Relaxed structures: YC2

Films of YC2 with (001) faces were cut to different thicknesses. Each has the bulk's composition, and bare surfaces. The in-plane lattice was held at the bulk's, and all atoms relaxed.

The (001) surface of YC2 (I4/mmm), 6.1 Å film, relaxed in r2SCAN:
6
Lattice="3.6761 0 0 0 3.6761 0 0 0 17.3746" pbc="T T F"
C 0 0 6.524
Y 1.838 1.838 7.214
C 0 0 7.817
C 1.838 1.838 9.558
Y 0 0 10.161
C 1.838 1.838 10.851

The (001) surface of YC2 (I4/mmm), 6.1 Å film, relaxed in PBEsol:
6
Lattice="3.6242 0 0 0 3.6242 0 0 0 17.3746" pbc="T T F"
C 0 0 6.535
Y 1.812 1.812 7.213
C 0 0 7.835
C 1.812 1.812 9.539
Y 0 0 10.162
C 1.812 1.812 10.839

The (001) surface of YC2 (I4/mmm), 6.1 Å film, relaxed in r2SCAN+rVV10:
6
Lattice="3.6617 0 0 0 3.6617 0 0 0 17.3746" pbc="T T F"
C 0 0 6.524
Y 1.831 1.831 7.213
C 0 0 7.818
C 1.831 1.831 9.556
Y 0 0 10.161
C 1.831 1.831 10.85

The (001) surface of YC2 (I4/mmm), 9.2 Å film, relaxed in r2SCAN:
9
Lattice="3.6761 0 0 0 3.6761 0 0 0 20.449" pbc="T T F"
C 0 0 6.497
Y 1.838 1.838 7.23
C 0 0 7.784
C 1.838 1.838 9.572
Y 0 0 10.224
C 1.838 1.838 10.877
C 0 0 12.665
Y 1.838 1.838 13.219
C 0 0 13.952

The (001) surface of YC2 (I4/mmm), 9.2 Å film, relaxed in PBEsol:
9
Lattice="3.6242 0 0 0 3.6242 0 0 0 20.449" pbc="T T F"
C 0 0 6.514
Y 1.812 1.812 7.236
C 0 0 7.809
C 1.812 1.812 9.569
Y 0 0 10.224
C 1.812 1.812 10.88
C 0 0 12.64
Y 1.812 1.812 13.213
C 0 0 13.935

The (001) surface of YC2 (I4/mmm), 9.2 Å film, relaxed in r2SCAN+rVV10:
9
Lattice="3.6617 0 0 0 3.6617 0 0 0 20.449" pbc="T T F"
C 0 0 6.498
Y 1.831 1.831 7.229
C 0 0 7.786
C 1.831 1.831 9.572
Y 0 0 10.224
C 1.831 1.831 10.877
C 0 0 12.663
Y 1.831 1.831 13.22
C 0 0 13.951

The (001) surface of YC2 (I4/mmm), 12.3 Å film, relaxed in r2SCAN:
12
Lattice="3.6761 0 0 0 3.6761 0 0 0 23.5234" pbc="T T F"
C 0 0 6.499
Y 1.838 1.838 7.216
C 0 0 7.788
C 1.838 1.838 9.555
Y 0 0 10.223
C 1.838 1.838 10.852
C 0 0 12.671
Y 1.838 1.838 13.301
C 0 0 13.969
C 1.838 1.838 15.736
Y 0 0 16.308
C 1.838 1.838 17.024

The (001) surface of YC2 (I4/mmm), 12.3 Å film, relaxed in PBEsol:
12
Lattice="3.6242 0 0 0 3.6242 0 0 0 23.5234" pbc="T T F"
C 0 0 6.524
Y 1.812 1.812 7.23
C 0 0 7.819
C 1.812 1.812 9.559
Y 0 0 10.23
C 1.812 1.812 10.863
C 0 0 12.66
Y 1.812 1.812 13.293
C 0 0 13.965
C 1.812 1.812 15.705
Y 0 0 16.293
C 1.812 1.812 17

The (001) surface of YC2 (I4/mmm), 12.3 Å film, relaxed in r2SCAN+rVV10:
12
Lattice="3.6617 0 0 0 3.6617 0 0 0 23.5234" pbc="T T F"
C 0 0 6.502
Y 1.831 1.831 7.218
C 0 0 7.792
C 1.831 1.831 9.556
Y 0 0 10.223
C 1.831 1.831 10.854
C 0 0 12.669
Y 1.831 1.831 13.3
C 0 0 13.967
C 1.831 1.831 15.732
Y 0 0 16.306
C 1.831 1.831 17.021

The (001) surface of YC2 (I4/mmm), 15.4 Å film, relaxed in r2SCAN:
15
Lattice="3.6761 0 0 0 3.6761 0 0 0 26.5978" pbc="T T F"
C 0 0 6.483
Y 1.838 1.838 7.202
C 0 0 7.771
C 1.838 1.838 9.551
Y 0 0 10.205
C 1.838 1.838 10.85
C 0 0 12.654
Y 1.838 1.838 13.299
C 0 0 13.944
C 1.838 1.838 15.748
Y 0 0 16.393
C 1.838 1.838 17.047
C 0 0 18.827
Y 1.838 1.838 19.395
C 0 0 20.115

The (001) surface of YC2 (I4/mmm), 15.4 Å film, relaxed in PBEsol:
15
Lattice="3.6242 0 0 0 3.6242 0 0 0 26.5978" pbc="T T F"
C 0 0 6.517
Y 1.812 1.812 7.226
C 0 0 7.813
C 1.812 1.812 9.563
Y 0 0 10.223
C 1.812 1.812 10.868
C 0 0 12.65
Y 1.812 1.812 13.299
C 0 0 13.948
C 1.812 1.812 15.73
Y 0 0 16.374
C 1.812 1.812 17.035
C 0 0 18.785
Y 1.812 1.812 19.372
C 0 0 20.081

The (001) surface of YC2 (I4/mmm), 15.4 Å film, relaxed in r2SCAN+rVV10:
15
Lattice="3.6617 0 0 0 3.6617 0 0 0 26.5978" pbc="T T F"
C 0 0 6.489
Y 1.831 1.831 7.207
C 0 0 7.778
C 1.831 1.831 9.555
Y 0 0 10.209
C 1.831 1.831 10.854
C 0 0 12.654
Y 1.831 1.831 13.299
C 0 0 13.944
C 1.831 1.831 15.744
Y 0 0 16.389
C 1.831 1.831 17.043
C 0 0 18.82
Y 1.831 1.831 19.391
C 0 0 20.109
